Li2CdGeS2Se2 (C2)

Li2CdGeS2Se2 was built from Cu2HgGeS2Se2 (C2) by replacing Cu by Li, then replacing Hg by Cd.

We optimised the atoms and lattice with plane-wave r2SCAN in our DFT code, keeping the symmetry. We then ran the hybrid HSE06 (VASP) on the result. For comparison we relaxed it with PBEsol (our DFT code).

Computing times, on virtual CPUs of a shared AMD EPYC server
Method | k-points | One run
r2SCAN (our DFT code) | 5×5×5 | 1.7 min on 1 CPU
PBEsol (our DFT code) | 5×5×5 | 54 s on 1 CPU
MS2 (GPAW) | 5×5×5 | not given
MS-PBEl (VASP) | 5×5×5 | not given
DD-PBE0 (VASP) | 3×3×3 | not given
HSE06 (VASP) | 3×3×3 | not given
One run is the wall time to compute the 8-atom cell from scratch, at fixed geometry with those k-points, plus any analysis of its bands, orbitals and charges, which differs between methods. One run of DD-PBE0 (VASP) leaves out the run for its permittivity. Semilocal runs correct the energies, forces and stresses of HSE06 (VASP) for a coarse k-mesh, and a single run's time leaves them out.

The formation energy's elemental references include the S8 molecule. The HSE06 k-mesh is coarse, which can put its gap about 0.05 eV off.

The crystal is monoclinic (C2). Its primitive cell in POSCAR format:
Li2CdGeS2Se2
1.0
6.2968 -2.8374 0.1147
6.2968 2.8374 0.1147
-2.5727 0 5.0483
S Li Ge Se Cd
2 2 1 2 1
Direct
0.8893 0.351 0.3934
0.649 0.1107 0.6066
0.2505 0.249 0.2758
0.751 0.7495 0.7242
0.9862 0.0138 0.5
0.3502 0.9098 0.8536
0.0902 0.6498 0.1464
0.5025 0.4975 0

Li has 2 S at 2.41 and 2 Se at 2.52 to 2.53 Å; Cd has 2 S at 2.57 and 2 Se at 2.67 Å; Ge has 2 S at 2.23 and 2 Se at 2.36 Å.

Band gap (eV): r2SCAN gives 2.27, HSE06 gives 2.87, PBEsol gives 1.74
Formation energy (eV/atom): r2SCAN gives −0.949, PBEsol gives −0.797
Volume per atom (Å³): r2SCAN gives 22.76, PBEsol gives 22.28
Mean static permittivity: r2SCAN gives 8.1, PBEsol gives 8.8
Bulk modulus (GPa): PBEsol gives 40
Harmonic-mean electron mass (m_e): r2SCAN gives 0.232, HSE06 gives 0.228, PBEsol gives 0.204

In r2SCAN the gap is direct; the valence edge is mainly Se p and S p.

At 0 K, r2SCAN finds no imaginary vibration at the zone centre.